Relaxed structures: YGa2

In YGa2, every Y atom was replaced by Sr or La. Each began in the structure of YGa2, and the atoms and the lattice relaxed within its symmetry.

YGa2 (P6/mmm), relaxed in PBE+rVV10L (VASP):
{"group": "P6/mmm", "cell": {"a": 4.204, "c": 4.084}, "sites": [["Ga", "2d", "1/3", "2/3", 0.5], ["Y", "1a", 0, 0, 0]]}

SrGa2 (P6/mmm), relaxed in PBE+rVV10L (VASP):
{"group": "P6/mmm", "cell": {"a": 4.352, "c": 4.733}, "sites": [["Ga", "2d", "1/3", "2/3", 0.5], ["Sr", "1a", 0, 0, 0]]}

LaGa2 (P6/mmm), relaxed in PBE+rVV10L (VASP):
{"group": "P6/mmm", "cell": {"a": 4.317, "c": 4.421}, "sites": [["Ga", "2d", "1/3", "2/3", 0.5], ["La", "1a", 0, 0, 0]]}

LaGa2 (P6/mmm), held on the lattice of YGa2, relaxed in r2SCAN (our DFT code):
{"group": "P6/mmm", "cell": {"a": 4.173, "c": 4.144}, "sites": [["Ga", "2d", "1/3", "2/3", 0.5], ["La", "1a", 0, 0, 0]]}

LaGa2 (P6/mmm), held on the lattice of YGa2, relaxed in PBE+rVV10L (VASP):
{"group": "P6/mmm", "cell": {"a": 4.204, "c": 4.084}, "sites": [["Ga", "2d", "1/3", "2/3", 0.5], ["La", "1a", 0, 0, 0]]}
